Relaxed structures: InGa4AlP6

In InGa4AlP6, one In atom in 4 was replaced by Mg, Cd or Sn. All runs used one cell of 48 atoms, in which the atoms and the lattice relaxed.

InGa4AlP6 (C2), relaxed in r2SCAN:
{"group": "C2", "cell": {"a": 5.528, "b": 16.584, "c": 5.536, "beta": 90.02}, "sites": [["Al", "2b", 0, 0.8324, 0.5], ["Ga", "2a", 0, 0.0004, 0], ["Ga", "2a", 0, 0.3305, 0], ["Ga", "2a", 0, 0.6695, 0], ["Ga", "2b", 0, 0.1677, 0.5], ["In", "2b", 0, 0.4998, 0.5], ["P", "4c", 0.2383, 0.9121, 0.2367], ["P", "4c", 0.239, 0.0878, 0.7622], ["P", "4c", 0.2497, 0.25, 0.2547]]}

InGa4AlP6 (C2), relaxed in PBEsol:
{"group": "C2", "cell": {"a": 5.512, "b": 16.538, "c": 5.522, "beta": 90.03}, "sites": [["Al", "2b", 0, 0.8325, 0.5], ["Ga", "2a", 0, 0.0005, 0], ["Ga", "2a", 0, 0.3304, 0], ["Ga", "2a", 0, 0.6695, 0], ["Ga", "2b", 0, 0.1676, 0.5], ["In", "2b", 0, 0.4997, 0.5], ["P", "4c", 0.2386, 0.9122, 0.2363], ["P", "4c", 0.2393, 0.0878, 0.762], ["P", "4c", 0.2494, 0.2499, 0.2545]]}

InGa4AlP6 (C2), relaxed in HSE06:
{"group": "C2", "cell": {"a": 5.537, "b": 16.606, "c": 5.543, "beta": 90.01}, "sites": [["Al", "2b", 0, 0.8324, 0.5], ["Ga", "2a", 0, 0.0003, 0], ["Ga", "2a", 0, 0.3306, 0], ["Ga", "2a", 0, 0.6694, 0], ["Ga", "2b", 0, 0.1677, 0.5], ["In", "2b", 0, 0.4998, 0.5], ["P", "4c", 0.2385, 0.9122, 0.2377], ["P", "4c", 0.2395, 0.0877, 0.7618], ["P", "4c", 0.2499, 0.7501, 0.7452]]}

Mg substituting for In in InGa4AlP6 (C2), 1 in 4, relaxed in r2SCAN:
48
Lattice="2.7654 -8.2785 5.5285 2.7654 8.2785 5.5285 -11.0571 0 -0.0022" pbc="T T T"
Ga -5.542 0.016 0.014
P -4.213 -1.454 1.315
P -9.713 -1.438 1.337
P -6.864 1.442 1.326
P -1.313 1.455 1.309
Ga 0.014 -2.766 2.744
Al -5.54 2.765 2.743
Ga -5.541 -2.766 2.783
Mg -8.292 0.01 2.762
In -2.764 0.002 2.763
Al 0.012 2.765 2.784
P -4.147 -4.141 4.119
P 1.383 -4.136 4.121
P -6.909 4.135 4.119
P -1.389 4.144 4.12
P -1.315 -1.454 4.212
P -6.871 -1.438 4.187
P 1.337 1.442 4.2
P -4.215 1.455 4.218
Ga -5.511 -5.484 5.543
Ga 0.004 -5.471 5.527
Ga -8.271 -2.795 5.512
Ga -2.764 -2.806 5.525
Ga -5.542 -0.03 5.51
Ga 0.015 0.016 5.512
Ga -2.766 2.807 5.529
Ga 2.749 2.794 5.512
Ga -5.548 5.484 5.541
Ga 0.002 5.472 5.53
Ga -8.277 8.249 5.543
P -4.203 -1.454 6.845
P 1.323 -1.453 6.833
P -6.841 1.456 6.825
P -1.323 1.452 6.839
P -6.91 -4.143 6.934
P -1.374 -4.134 6.936
P -4.145 4.143 6.935
P 1.385 4.137 6.936
Ga -5.527 -2.785 8.291
Ga 0.002 -2.766 8.292
In -2.766 0.003 8.302
In 2.769 0.003 8.282
Al -5.527 2.773 8.291
Al 0.002 2.774 8.292
P 4.207 -1.454 9.739
P 1.326 1.452 9.745
P -1.32 -1.453 9.751
P -4.213 1.456 9.757

Mg substituting for In in InGa4AlP6 (C2), 1 in 4, relaxed in PBEsol:
48
Lattice="2.758 -8.2559 5.5148 2.758 8.2559 5.5148 -11.0265 0 -0.0028" pbc="T T T"
Ga -5.525 0.014 0.012
P -9.685 -1.434 1.334
P -4.2 -1.449 1.312
P -6.846 1.437 1.318
P -1.31 1.449 1.304
Ga 0.013 -2.757 2.738
Al -5.523 2.756 2.734
Ga -5.524 -2.757 2.775
Mg -8.269 0.013 2.755
In -2.756 0.003 2.756
Al 0.011 2.756 2.779
P -4.136 -4.128 4.109
P 1.378 -4.122 4.112
P -6.89 4.124 4.108
P -1.387 4.136 4.11
P -6.853 -1.434 4.176
P -1.312 -1.449 4.201
P -4.202 1.449 4.209
P 1.334 1.437 4.195
Ga -5.496 -5.467 5.528
Ga 0.005 -5.456 5.513
Ga -8.247 -2.789 5.499
Ga -2.756 -2.799 5.511
Ga -5.525 -0.033 5.496
Ga 0.013 0.014 5.501
Ga -2.759 2.8 5.514
Ga 2.742 2.789 5.5
Ga -5.533 5.467 5.525
Ga 0.002 5.457 5.516
Ga -8.256 8.223 5.528
P -4.189 -1.449 6.83
P 1.321 -1.448 6.816
P -1.323 1.444 6.821
P -6.822 1.451 6.803
P -6.89 -4.132 6.916
P -1.367 -4.12 6.917
P -4.131 4.134 6.916
P 1.383 4.127 6.919
Ga -5.511 -2.776 8.27
Ga 0.002 -2.754 8.271
In -2.759 0.004 8.284
In 2.764 0.004 8.258
Al -5.511 2.764 8.27
Al 0.002 2.763 8.271
P -1.317 -1.448 9.727
P 4.193 -1.449 9.712
P 1.327 1.444 9.721
P -4.2 1.451 9.736

Mg substituting for In in InGa4AlP6 (C2), 1 in 4, relaxed in HSE06:
48
Lattice="2.7633 -8.3022 5.5385 2.7633 8.3022 5.5385 -11.0552 0 0.001" pbc="T T T"
Ga -11.039 -0.026 0.018
Ga -5.543 0.017 0.015
P -4.211 -1.455 1.32
P -9.71 -1.442 1.341
P -6.864 1.446 1.333
P -1.313 1.457 1.317
Al -5.541 2.771 2.749
Ga -5.542 -2.772 2.788
Ga 0.014 -2.772 2.751
Mg -8.292 0.011 2.77
In -2.764 0.004 2.77
Al 0.012 2.771 2.79
P -4.146 -4.152 4.126
P 1.383 -4.149 4.129
P -6.908 4.141 4.127
P -1.387 4.152 4.128
P -1.317 -1.455 4.219
P -6.874 -1.442 4.199
P 1.336 1.446 4.206
P -4.215 1.457 4.222
Ga 0.004 -5.488 5.538
Ga -8.267 -2.804 5.528
Ga -2.763 -2.813 5.537
Ga -5.544 -0.026 5.522
Ga 0.015 0.017 5.524
Ga -2.769 2.814 5.54
Ga 2.743 2.803 5.524
Ga -0.002 5.49 5.541
Ga -5.508 -5.499 5.554
Ga -5.553 5.498 5.551
P 1.323 -1.457 6.849
P -6.844 1.46 6.846
P -4.203 -1.456 6.862
P -1.325 1.455 6.858
P -4.148 4.153 6.949
P -6.912 -4.161 6.952
P -1.378 -4.15 6.95
P 1.381 4.15 6.951
Ga -5.528 -2.793 8.309
Ga -0.001 -2.776 8.308
In -2.768 0.004 8.318
In 2.766 0.004 8.298
Al -5.528 2.783 8.309
Al -0.001 2.784 8.308
P -1.325 -1.457 9.767
P 4.201 -1.456 9.755
P -4.213 1.46 9.771
P 1.323 1.455 9.758

Cd substituting for In in InGa4AlP6 (C2), 1 in 4, relaxed in r2SCAN:
48
Lattice="2.7671 -8.282 5.5316 2.7671 8.282 5.5316 -11.0629 0 -0.0026" pbc="T T T"
Ga -5.539 0.011 0.008
P -9.737 -1.452 1.321
P -4.214 -1.454 1.316
P -6.849 1.455 1.311
P -1.315 1.455 1.31
Al -5.537 2.769 2.748
Ga -5.54 -2.77 2.779
Ga 0.009 -2.77 2.75
Cd -8.297 0.01 2.764
In -2.765 0.002 2.765
Al 0.007 2.769 2.782
P -4.147 -4.143 4.121
P 1.385 -4.137 4.122
P -6.914 4.135 4.119
P -1.391 4.147 4.123
P -6.856 -1.452 4.206
P -1.317 -1.454 4.214
P -4.215 1.455 4.22
P 1.319 1.455 4.219
Ga -5.517 -5.485 5.543
Ga 0.005 -5.473 5.529
Ga -8.278 -2.799 5.518
Ga -2.764 -2.808 5.529
Ga -5.537 -0.025 5.518
Ga 0.008 0.011 5.522
Ga -2.768 2.809 5.532
Ga 2.754 2.797 5.519
Ga -5.548 5.483 5.54
Ga 0.001 5.474 5.533
Ga -8.289 8.257 5.541
P 1.324 -1.453 6.837
P -6.844 1.456 6.829
P -1.327 1.453 6.846
P -6.912 -4.147 6.939
P -1.372 -4.135 6.939
P -4.203 -1.456 6.851
P -4.148 4.145 6.94
P 1.384 4.139 6.94
Ga -5.529 -2.786 8.295
Ga 0.002 -2.766 8.296
In -2.768 0.002 8.308
In 2.772 0.002 8.285
Al -5.529 2.774 8.295
Al 0.002 2.774 8.296
P 4.207 -1.456 9.742
P 1.331 1.453 9.747
P -1.321 -1.453 9.756
P -4.215 1.456 9.762

Cd substituting for In in InGa4AlP6 (C2), 1 in 4, relaxed in PBEsol:
48
Lattice="2.7593 -8.2566 5.5166 2.7593 8.2566 5.5166 -11.0301 0 -0.0036" pbc="T T T"
Ga -5.522 0.01 0.008
P -9.7 -1.44 1.324
P -4.2 -1.448 1.313
P -6.837 1.442 1.31
P -1.312 1.449 1.304
Ga 0.01 -2.759 2.742
Al -5.521 2.758 2.739
Ga -5.523 -2.759 2.772
Cd -8.272 0.011 2.755
In -2.757 0.003 2.757
Al 0.008 2.758 2.775
P -4.136 -4.129 4.111
P 1.38 -4.122 4.111
P -6.894 4.123 4.109
P -1.388 4.136 4.112
P -6.844 -1.44 4.186
P -1.313 -1.448 4.201
P -4.201 1.449 4.21
P 1.324 1.442 4.204
Ga -5.499 -5.468 5.528
Ga 0.006 -5.455 5.514
Ga -8.252 -2.791 5.502
Ga -2.755 -2.8 5.513
Ga -5.521 -0.028 5.502
Ga 0.009 0.01 5.506
Ga -2.76 2.802 5.517
Ga 2.745 2.789 5.503
Ga -5.532 5.466 5.525
Ga 0.002 5.457 5.518
Ga -8.263 8.228 5.525
P -4.189 -1.451 6.833
P 1.323 -1.447 6.818
P -6.824 1.45 6.805
P -1.325 1.446 6.824
P -6.89 -4.133 6.918
P -1.366 -4.121 6.919
P -4.134 4.135 6.919
P 1.382 4.127 6.92
Ga -5.512 -2.776 8.272
Ga 0.003 -2.755 8.274
In -2.76 0.004 8.286
In 2.765 0.004 8.261
Al -5.512 2.764 8.272
Al 0.003 2.763 8.274
P 4.194 -1.451 9.714
P -1.317 -1.447 9.729
P -4.201 1.45 9.738
P 1.33 1.446 9.723

Cd substituting for In in InGa4AlP6 (C2), 1 in 4, relaxed in HSE06:
48
Lattice="2.7661 -8.3054 5.5411 2.7661 8.3054 5.5411 -11.0652 0 0.0003" pbc="T T T"
Ga -5.542 0.012 0.008
P -9.736 -1.459 1.324
P -4.214 -1.454 1.32
P -6.852 1.462 1.314
P -1.316 1.458 1.318
Ga -5.543 -2.777 2.783
Ga 0.01 -2.777 2.758
Cd -8.299 0.012 2.771
In -2.766 0.004 2.771
Al -5.54 2.777 2.753
Al 0.007 2.777 2.788
P -4.146 -4.154 4.127
P 1.386 -4.152 4.13
P -6.916 4.141 4.126
P -1.39 4.156 4.131
P -6.862 -1.459 4.218
P -1.319 -1.454 4.221
P -4.217 1.458 4.223
P 1.319 1.462 4.227
Ga 0.004 -5.49 5.541
Ga -8.28 -2.81 5.534
Ga -2.765 -2.814 5.539
Ga -5.542 -0.021 5.529
Ga 0.009 0.012 5.533
Ga -2.771 2.815 5.542
Ga 2.75 2.808 5.532
Ga -5.552 5.495 5.549
Ga -0.002 5.492 5.544
Ga -5.517 -5.497 5.551
Ga -8.29 8.285 5.554
P -6.85 1.46 6.849
P -4.204 -1.458 6.866
P 1.326 -1.456 6.853
P -1.329 1.457 6.863
P -6.916 -4.164 6.957
P -1.376 -4.149 6.952
P -4.152 4.154 6.953
P 1.38 4.152 6.955
Ga -5.533 -2.793 8.312
Ga 0 -2.776 8.312
In -2.771 0.004 8.323
In 2.77 0.004 8.301
Al -5.533 2.783 8.312
Al 0 2.783 8.312
P -1.327 -1.456 9.77
P 4.204 -1.458 9.758
P -4.216 1.46 9.775
P 1.328 1.457 9.76

Sn substituting for In in InGa4AlP6 (C2), 1 in 4, relaxed in r2SCAN (doubtful):
48
Lattice="2.7698 -8.2906 5.5362 2.7698 8.2906 5.5362 -11.0792 0 -0.0001" pbc="T T T"
P -4.208 -1.461 1.318
P -9.752 -1.449 1.32
P -6.867 1.451 1.318
P -1.326 1.461 1.31
Ga -5.533 -2.791 2.746
Al -0.003 2.789 2.742
Ga -0.006 -2.791 2.79
Sn -8.309 0.003 2.768
In -2.77 0.004 2.768
Al -5.536 2.789 2.794
P 1.38 -4.154 4.127
P -4.161 -4.144 4.127
P -1.374 4.139 4.125
P -6.929 4.159 4.13
P -1.331 -1.461 4.218
P -6.867 -1.449 4.216
P -4.214 1.461 4.226
P 1.327 1.451 4.219
Ga 2.764 -8.269 5.526
Ga -5.563 -5.47 5.525
Ga -0.011 -5.48 5.539
Ga -2.775 -2.812 5.538
Ga 2.742 -2.817 5.544
Ga -5.534 0.022 5.546
Ga -0.006 -0.033 5.544
Ga -8.286 2.821 5.548
Ga -2.759 2.811 5.533
Ga -5.512 5.473 5.529
Ga 0.005 5.478 5.535
Ga -2.764 8.257 5.528
P -4.223 -1.454 6.843
P -1.304 1.462 6.836
P -1.396 -4.152 6.948
P -6.92 -4.131 6.943
P 1.324 -1.46 6.867
P -6.867 1.456 6.86
P -4.15 4.136 6.945
P 1.391 4.146 6.945
Ga -5.54 -2.767 8.304
Ga 0 -2.797 8.304
In -2.763 0.004 8.285
In 2.763 0.004 8.324
Al -5.54 2.78 8.304
Al 0 2.784 8.304
P -1.324 -1.46 9.742
P -4.212 1.456 9.748
P 4.223 -1.454 9.765
P 1.304 1.462 9.772

Sn substituting for In in InGa4AlP6 (C2), 1 in 4, relaxed in PBEsol (doubtful: the k-mesh, or the interpolation on it, may be too coarse):
48
Lattice="2.7625 -8.2643 5.5234 2.7625 8.2643 5.5234 -11.0499 0 -0.0001" pbc="T T T"
P -4.195 -1.456 1.317
P -9.728 -1.447 1.314
P -6.846 1.448 1.309
P -1.325 1.454 1.305
Ga -5.519 -2.78 2.74
Al -0.003 2.779 2.735
Ga -0.006 -2.78 2.783
Sn -8.287 0.004 2.762
In -2.762 0.006 2.762
Al -5.522 2.779 2.789
P -4.152 -4.13 4.119
P 1.375 -4.141 4.118
P -6.914 4.148 4.121
P -1.372 4.127 4.116
P -1.33 -1.456 4.207
P -6.847 -1.447 4.209
P 1.321 1.448 4.215
P -4.2 1.454 4.219
Ga 2.757 -8.244 5.513
Ga -5.548 -5.452 5.512
Ga -0.01 -5.462 5.526
Ga -2.768 -2.804 5.525
Ga 2.734 -2.808 5.531
Ga -5.519 0.02 5.534
Ga -0.006 -0.036 5.531
Ga -8.265 2.812 5.534
Ga -2.752 2.803 5.52
Ga -5.497 5.456 5.516
Ga 0.005 5.46 5.522
Ga -2.757 8.229 5.516
P -4.21 -1.449 6.828
P -6.851 1.448 6.843
P -1.302 1.456 6.818
P -6.899 -4.116 6.925
P -1.391 -4.138 6.93
P 1.322 -1.454 6.853
P -4.137 4.124 6.928
P 1.389 4.134 6.928
Ga -5.525 -2.756 8.285
Ga 0 -2.787 8.285
In -2.755 0.006 8.264
In 2.755 0.006 8.306
Al -5.525 2.768 8.285
Al 0 2.774 8.285
P -1.322 -1.454 9.717
P 4.21 -1.449 9.742
P -4.198 1.448 9.727
P 1.302 1.456 9.752

Sn substituting for In in InGa4AlP6 (C2), 1 in 4, relaxed in HSE06:
48
Lattice="2.7591 -8.312 5.5388 2.7591 8.312 5.5388 -11.0436 0 0.0035" pbc="T T T"
P -9.718 -1.459 1.325
P -4.194 -1.46 1.32
P -6.842 1.462 1.319
P -1.321 1.462 1.317
Al -0.004 2.796 2.749
Ga -5.514 -2.798 2.751
Ga -0.009 -2.798 2.79
Sn -8.284 0.005 2.772
In -2.762 0.005 2.771
Al -5.519 2.796 2.793
P -4.145 -4.159 4.133
P 1.376 -4.166 4.131
P -1.37 4.148 4.13
P -6.905 4.165 4.135
P -6.849 -1.459 4.22
P -1.329 -1.46 4.221
P -4.202 1.462 4.224
P 1.318 1.462 4.223
Ga -8.286 -8.292 5.537
Ga -5.544 -5.485 5.53
Ga -0.012 -5.498 5.543
Ga -2.768 -2.816 5.543
Ga 2.733 -2.822 5.546
Ga -5.522 0.02 5.546
Ga -0.004 -0.028 5.548
Ga -2.752 2.814 5.537
Ga -5.498 5.49 5.535
Ga 0.003 5.496 5.537
Ga -2.761 8.284 5.532
Ga -8.264 2.827 5.554
P -4.213 -1.455 6.849
P -1.304 1.461 6.846
P -6.903 -4.147 6.948
P 1.323 -1.459 6.871
P -6.846 1.459 6.868
P -4.141 4.146 6.949
P 1.381 4.153 6.947
P -1.395 -4.164 6.95
Ga -5.524 -2.777 8.311
Ga -0.003 -2.801 8.309
In -2.762 0.006 8.292
In 2.756 0.006 8.327
Al -5.524 2.788 8.311
Al -0.003 2.788 8.309
P -1.329 -1.459 9.748
P 4.208 -1.455 9.77
P -4.203 1.459 9.755
P 1.299 1.461 9.773
